Relaxed structures: Cd3ZnS4

The amount of Te in Cd3ZnS4 was varied, by putting it in place of one S atom (site 1 of 8) in cells of 32 and 16 atoms. In each cell the atoms and the lattice relaxed.

Cd3ZnS4 (Pm), relaxed in HSE06:
{"group": "Pm", "cell": {"a": 7.078, "b": 4.067, "c": 13.541, "beta": 99.75}, "sites": [["Cd", "1a", 0.005, 0, 0.007], ["Cd", "1a", 0.2459, 0, 0.7438], ["Cd", "1a", 0.4966, 0, 0.4936], ["Cd", "1a", 0.7543, 0, 0.255], ["Cd", "1b", 0.4976, 0.5, 0.0041], ["Cd", "1b", 0.7543, 0.5, 0.7489], ["S", "1a", 0.0812, 0, 0.1972], ["S", "1a", 0.3098, 0, 0.9339], ["S", "1a", 0.5627, 0, 0.6834], ["S", "1a", 0.8313, 0, 0.4451], ["S", "1b", 0.0584, 0.5, 0.6731], ["S", "1b", 0.293, 0.5, 0.4302], ["S", "1b", 0.5473, 0.5, 0.1952], ["S", "1b", 0.8132, 0.5, 0.9397], ["Zn", "1b", 0.0013, 0.5, 0.4964], ["Zn", "1b", 0.2481, 0.5, 0.2535]]}

Cd3ZnS4 (Pm), relaxed in B3LYP:
{"group": "Pm", "cell": {"a": 7.179, "b": 4.124, "c": 13.729, "beta": 99.73}, "sites": [["Cd", "1a", 0.0043, 0, 0.0068], ["Cd", "1a", 0.246, 0, 0.7442], ["Cd", "1a", 0.4966, 0, 0.4939], ["Cd", "1a", 0.7539, 0, 0.2553], ["Cd", "1b", 0.4978, 0.5, 0.0038], ["Cd", "1b", 0.754, 0.5, 0.7484], ["S", "1a", 0.0807, 0, 0.197], ["S", "1a", 0.3098, 0, 0.9343], ["S", "1a", 0.5625, 0, 0.6836], ["S", "1a", 0.8314, 0, 0.4452], ["S", "1b", 0.0589, 0.5, 0.6733], ["S", "1b", 0.2933, 0.5, 0.43], ["S", "1b", 0.5473, 0.5, 0.195], ["S", "1b", 0.8132, 0.5, 0.9393], ["Zn", "1b", 0.0019, 0.5, 0.4967], ["Zn", "1b", 0.2484, 0.5, 0.2534]]}

Te substituting for S (site 1 of 8) in Cd3ZnS4 (Pm), 6.25% Te, relaxed in HSE06:
32
Lattice="0 -8.1856 0 7.1428 -4.0928 0.0139 -2.3547 4.0928 13.4256" pbc="T T T"
Cd 0.024 -8.175 0.089
Cd 0.024 -4.103 0.089
Cd 3.552 -2.046 0.073
Te 3.468 -6.139 2.571
S 0.116 -4.088 2.647
S 3.436 -2.046 2.635
S 0.116 -0.005 2.647
Zn 1.177 -2.046 3.429
Cd 4.867 -8.306 3.516
Zn 1.024 -6.139 3.476
Cd 4.867 -3.973 3.516
S 1.04 -6.139 5.83
S 1.069 -2.046 5.792
S 4.887 -8.201 6.048
S 4.887 -4.077 6.048
Cd 2.374 -8.185 6.636
Cd 2.374 -4.094 6.636
Zn -1.171 -6.139 6.725
Zn -1.164 -2.046 6.683
S -1.174 -2.046 9.049
S -1.164 2.046 9.057
S 2.407 -4.096 9.181
S 2.407 0.003 9.181
Cd 0.005 -4.097 9.966
Cd 3.633 -2.046 10.021
Cd 0.005 0.004 9.966
Cd 3.619 -6.139 10.065
S -0.001 -4.128 12.5
S -0.001 0.035 12.5
S 3.592 -6.139 12.63
S 3.66 -2.046 12.565
Cd 1.226 -2.046 13.222

Te substituting for S (site 1 of 8) in Cd3ZnS4 (Pm), 6.25% Te, relaxed in PBEsol:
32
Lattice="0 -8.0867 0 7.0671 -4.0433 0.0178 -2.322 4.0433 13.2814" pbc="T T T"
Cd 0.025 -8.074 0.099
Cd 0.025 -4.056 0.099
Cd 3.513 -2.022 0.084
Te 3.427 -6.065 2.542
S 0.123 -4.037 2.626
S 3.388 -2.022 2.616
S 0.123 -0.006 2.626
Zn 1.011 -6.065 3.441
Zn 1.16 -2.022 3.396
Cd 4.819 -8.209 3.484
Cd 4.819 -3.921 3.484
S 1.052 -2.022 5.729
S 1.026 -6.065 5.765
S 4.844 -8.101 5.993
S 4.844 -4.029 5.993
Cd 2.354 -8.085 6.56
Zn -1.155 -6.065 6.646
Cd 2.354 -4.045 6.56
Zn -1.149 -2.022 6.605
S -1.158 -2.022 8.941
S -1.145 2.022 8.949
S 2.388 -4.047 9.081
S 2.388 0.003 9.081
Cd 0.01 -4.046 9.858
Cd 3.605 -2.022 9.916
Cd 0.01 0.003 9.858
Cd 3.591 -6.065 9.965
S 0.004 -4.081 12.364
S 3.636 -2.022 12.433
S 0.004 0.038 12.364
S 3.559 -6.065 12.5
Cd 1.224 -2.022 13.073

Te substituting for S (site 1 of 8) in Cd3ZnS4 (Pm), 6.25% Te, relaxed in r2SCAN:
32
Lattice="0 -8.1517 0 7.1309 -4.0759 0.0203 -2.3387 4.0759 13.3953" pbc="T T T"
Cd 0.027 -8.141 0.102
Cd 0.027 -4.087 0.102
Cd 3.54 -2.038 0.09
Te 3.461 -6.114 2.566
S 3.413 -2.038 2.646
S 0.127 -4.071 2.654
S 0.127 -0.005 2.654
Zn 1.17 -2.038 3.431
Cd 4.865 -8.276 3.518
Zn 1.028 -6.114 3.472
Cd 4.865 -3.952 3.518
S 1.031 -6.114 5.81
S 1.058 -2.038 5.777
S 4.891 -8.167 6.048
S 4.891 -4.061 6.048
Cd 2.376 -8.15 6.615
Cd 2.376 -4.078 6.615
Zn -1.163 -6.114 6.703
Zn -1.158 -2.038 6.665
S -1.165 -2.038 9.014
S -1.15 2.038 9.018
S 2.413 -4.08 9.159
S 2.413 0.004 9.159
Cd 0.015 -4.079 9.938
Cd 0.015 0.003 9.938
Cd 3.644 -2.038 10
Cd 3.627 -6.114 10.055
S 0.007 -4.114 12.467
S 3.673 -2.038 12.54
S 0.007 0.038 12.467
S 3.593 -6.114 12.615
Cd 1.24 -2.038 13.184

Te substituting for S (site 1 of 8) in Cd3ZnS4 (Pm), 6.25% Te, relaxed in B3LYP:
32
Lattice="0 -8.3055 0 7.2429 -4.1527 0.0145 -2.3869 4.1527 13.6177" pbc="T T T"
Cd 0.022 -8.296 0.086
Cd 0.022 -4.162 0.086
Cd 3.6 -2.076 0.066
Te 3.517 -6.229 2.612
S 0.115 -4.151 2.683
S 3.486 -2.076 2.669
S 0.115 -0.002 2.683
Zn 1.045 -6.229 3.526
Zn 1.197 -2.076 3.478
Cd 4.931 -8.422 3.562
Cd 4.931 -4.036 3.562
S 1.059 -6.229 5.913
S 1.089 -2.076 5.874
S 4.958 -8.322 6.13
S 4.958 -4.136 6.13
Cd 2.411 -8.305 6.737
Cd 2.411 -4.153 6.737
Zn -1.183 -6.229 6.825
Zn -1.177 -2.076 6.783
S -1.188 -2.076 9.18
S -1.18 2.076 9.188
S 2.44 -4.155 9.316
S 2.44 0.002 9.316
Cd 0.005 -4.158 10.111
Cd 0.005 0.005 10.111
Cd 3.669 -6.229 10.205
Cd 3.683 -2.076 10.166
S -0.001 -4.185 12.681
S 3.706 -2.076 12.746
S -0.001 0.033 12.681
S 3.643 -6.229 12.808
Cd 1.239 -2.076 13.423

Te substituting for S (site 1 of 8) in Cd3ZnS4 (Pm), 12.5% Te, relaxed in HSE06:
16
Lattice="0 -4.123 0 -7.1991 0 -0.0009 2.3977 0 -13.5191" pbc="T T T"
Cd -4.77 0 -13.441
Te -1.324 -2.062 -10.926
S -4.686 0 -10.861
Zn -3.778 -2.062 -10.006
Cd 0.186 0 -9.899
S -3.782 -2.062 -7.644
S 0.105 0 -7.376
Cd -2.438 0 -6.844
Zn -6.002 -2.062 -6.729
S -5.996 -2.062 -4.388
S -2.395 0 -4.287
Cd -4.811 0 -3.511
Cd -1.162 -2.062 -3.439
S -4.835 0 -0.98
S -1.139 -2.062 -0.878
Cd -3.581 -2.062 -0.192

Te substituting for S (site 1 of 8) in Cd3ZnS4 (Pm), 12.5% Te, relaxed in PBEsol:
16
Lattice="0 -4.0745 0 -7.1204 0 -0.0028 2.3679 0 -13.3733" pbc="T T T"
Cd -4.72 0 -13.287
Te -1.321 -2.037 -10.809
S -4.63 0 -10.74
Zn -3.746 -2.037 -9.896
Cd 0.183 0 -9.786
S -3.751 -2.037 -7.566
S 0.105 0 -7.287
Cd -2.414 0 -6.778
Zn -5.94 -2.037 -6.664
S -5.931 -2.037 -4.352
S -2.368 0 -4.245
Cd -4.759 0 -3.477
Cd -1.146 -2.037 -3.402
S -4.786 0 -0.972
S -1.122 -2.037 -0.869
Cd -3.538 -2.037 -0.194

Te substituting for S (site 1 of 8) in Cd3ZnS4 (Pm), 12.5% Te, relaxed in r2SCAN:
16
Lattice="0 -4.1087 0 -7.1863 0 -0.0036 2.3884 0 -13.4869" pbc="T T T"
Cd -4.763 0 -13.398
Te -1.334 -2.054 -10.897
S -4.675 0 -10.826
Zn -3.778 -2.054 -9.981
Cd 0.184 0 -9.867
S -3.795 -2.054 -7.635
S 0.106 0 -7.347
Cd -2.44 0 -6.839
Zn 1.189 -2.054 -6.715
S -5.985 -2.054 -4.395
S -2.39 0 -4.283
Cd -4.802 0 -3.512
Cd -1.154 -2.054 -3.432
S -4.831 0 -0.985
S -1.132 -2.054 -0.875
Cd -3.572 -2.054 -0.196

Te substituting for S (site 1 of 8) in Cd3ZnS4 (Pm), 12.5% Te, relaxed in B3LYP:
16
Lattice="0 -4.1833 0 -7.3046 0 -0.005 2.4253 0 -13.7131" pbc="T T T"
Cd -4.853 0 -13.645
Te -1.347 -2.092 -11.083
S -4.765 0 -11.021
Zn -3.829 -2.092 -10.154
Cd 0.175 0 -10.051
S -3.834 -2.092 -7.758
S 0.107 0 -7.492
Cd -2.472 0 -6.935
Zn -6.088 -2.092 -6.826
S -6.085 -2.092 -4.456
S -2.433 0 -4.346
Cd -4.886 0 -3.562
Cd -1.182 -2.092 -3.49
S -4.908 0 -0.997
S -1.164 -2.092 -0.891
Cd -3.641 -2.092 -0.19
